Relaxed structures: RuCo2Ni2

In RuCo2Ni2, every Ru atom was replaced by Mn or Ir. Each began in the structure of RuCo2Ni2, and the atoms and the lattice relaxed within its symmetry.

RuCo2Ni2 (C2/m), spin-polarized, relaxed in vdW-DF2 (VASP):
{"group": "C2/m", "cell": {"a": 8.628, "b": 2.599, "c": 6.355, "beta": 119.5}, "sites": [["Co", "4i", 0.1055, 0, 0.4105], ["Ni", "4i", 0.1959, 0.5, 0.7946], ["Ru", "2b", 0, 0.5, 0]]}

IrCo2Ni2 (C2/m), spin-polarized, relaxed in PBEsol (VASP):
{"group": "C2/m", "cell": {"a": 8.323, "b": 2.544, "c": 6.137, "beta": 120.02}, "sites": [["Co", "4i", 0.1039, 0, 0.409], ["Ir", "2b", 0, 0.5, 0], ["Ni", "4i", 0.1961, 0.5, 0.7925]]}

IrCo2Ni2 (C2/m), spin-polarized, relaxed in vdW-DF2 (VASP):
{"group": "C2/m", "cell": {"a": 8.646, "b": 2.649, "c": 6.387, "beta": 119.9}, "sites": [["Co", "4i", 0.1043, 0, 0.41], ["Ir", "2b", 0, 0.5, 0], ["Ni", "4i", 0.1956, 0.5, 0.7908]]}
